Relaxed structures: Ga3Se2S

One point defect at a time was put into Ga3Se2S: S vacancy (site 1 of 2); Ga vacancy (site 6 of 6); Se vacancy (site 3 of 4). The perfect cell has 36 atoms. Its lattice was held, and the atoms relaxed.

A neutral S vacancy (site 1 of 2) in Ga3Se2S (Cm), 36-atom cell, relaxed in PBE+D3(BJ) (GPAW):
35
Lattice="7.9408 -5.5862 0.0848 -7.9408 -5.5862 -0.0848 -1.1965 -5.5862 -9.593" pbc="T T T"
Ga -2.364 -13.036 -9.457
Ga 5.577 -11.171 -9.372
Ga -2.379 -9.31 -9.446
Se -6.466 -11.107 -7.758
Se 1.531 -9.31 -7.796
Se 1.475 -13.099 -7.674
Se -3.257 -13.04 -7.162
Se -3.313 -9.31 -7.162
Se 4.683 -11.167 -7.077
Ga 0.479 -11.163 -6.525
Ga 0.479 -7.457 -6.525
Ga -1.953 -11.154 -6.256
Ga -1.953 -7.467 -6.256
Ga -7.403 -9.31 -6.177
Ga 5.991 -9.31 -6.091
S 1.733 -11.222 -4.511
S 1.733 -7.398 -4.511
Se -2.929 -11.159 -3.986
Se -2.929 -7.461 -3.986
Se 4.839 -9.31 -3.887
Ga -7.155 -7.598 -3.57
Ga 0.786 -5.437 -3.485
Ga 0.848 -9.31 -3.349
Ga -1.586 -9.31 -3.058
Ga -1.681 -5.528 -3.094
Ga 6.26 -7.507 -3.009
S -5.846 -7.473 -1.547
S 2.095 -5.561 -1.462
S 2.162 -9.31 -1.375
Se -2.507 -9.31 -0.774
Se -2.512 -5.59 -0.774
Se 5.428 -7.444 -0.689
Ga -6.676 -5.583 -0.266
Ga 1.265 -7.452 -0.181
Ga 1.246 -3.724 -0.215

A neutral Ga vacancy (site 6 of 6) in Ga3Se2S (Cm), 36-atom cell, relaxed in PBE+D3(BJ) (GPAW):
35
Lattice="7.9408 -5.5862 0.0848 -7.9408 -5.5862 -0.0848 -1.1965 -5.5862 -9.593" pbc="T T T"
Ga -2.261 -9.23 -9.393
Ga 5.68 -11.252 -9.308
Ga -2.005 -13.034 -9.05
Se 0.426 -13.034 -8.297
Se -6.483 -11.129 -7.877
Se 1.458 -9.353 -7.792
Se -3.356 -9.255 -7.154
Se 4.585 -11.227 -7.069
Se -3.378 -13.034 -7.004
Ga -7.707 -9.327 -6.691
Ga 0.234 -11.155 -6.606
Ga 0.456 -7.448 -6.553
Ga -1.988 -7.448 -6.186
Ga -2.15 -11.101 -6.069
Ga 5.791 -9.382 -5.985
S -6.256 -9.235 -4.808
S 1.685 -11.247 -4.723
S 1.77 -7.448 -4.584
Se -2.865 -7.448 -3.88
Se -2.982 -11.111 -3.767
Se 4.959 -9.372 -3.682
Ga -7.116 -7.448 -3.515
Ga 0.964 -9.363 -3.396
Ga 0.964 -5.533 -3.396
Ga -1.469 -9.292 -3.015
Ga -1.469 -5.604 -3.015
Ga 6.315 -7.448 -2.913
S -5.735 -7.448 -1.592
S 2.161 -9.359 -1.464
S 2.161 -5.538 -1.464
Se -2.133 -9.19 -0.623
Se 5.417 -7.448 -0.619
Se -2.133 -5.707 -0.623
Ga -6.597 -5.583 -0.42
Ga 1.344 -3.727 -0.335

A neutral Se vacancy (site 3 of 4) in Ga3Se2S (Cm), 36-atom cell, relaxed in PBE+D3(BJ) (GPAW):
35
Lattice="7.9408 -5.5862 0.0848 -7.9408 -5.5862 -0.0848 -1.1965 -5.5862 -9.593" pbc="T T T"
Ga -2.421 -13.026 -9.455
Ga -2.421 -9.319 -9.455
Ga 5.53 -11.172 -9.36
Se -6.432 -11.172 -7.853
Se 1.471 -13.039 -7.763
Se 1.471 -9.306 -7.763
Se -3.244 -12.965 -7.081
Se 4.601 -11.172 -7.075
Se -3.244 -9.38 -7.081
Ga -7.507 -9.329 -6.596
Ga 0.434 -7.429 -6.511
Ga 0.505 -11.172 -6.435
Ga -1.999 -7.439 -6.233
Ga 5.942 -9.319 -6.148
Ga -1.922 -11.172 -5.867
S -6.208 -9.317 -4.597
S 1.94 -11.172 -4.532
S 1.732 -7.442 -4.512
Se -2.909 -7.56 -3.953
Se 5.032 -9.198 -3.868
Ga -7.07 -7.387 -3.483
Ga 0.871 -9.371 -3.398
Ga 0.792 -5.586 -3.349
Ga -1.608 -9.602 -3.231
Ga 6.333 -7.156 -3.146
Ga -1.645 -5.586 -3.049
S -5.832 -7.447 -1.46
S 2.109 -9.312 -1.375
S 2.124 -5.586 -1.387
Se -2.507 -9.35 -0.878
Se 5.434 -7.409 -0.794
Se -2.576 -5.586 -0.767
Ga -6.727 -5.586 -0.257
Ga 1.21 -7.443 -0.196
Ga 1.21 -3.729 -0.196
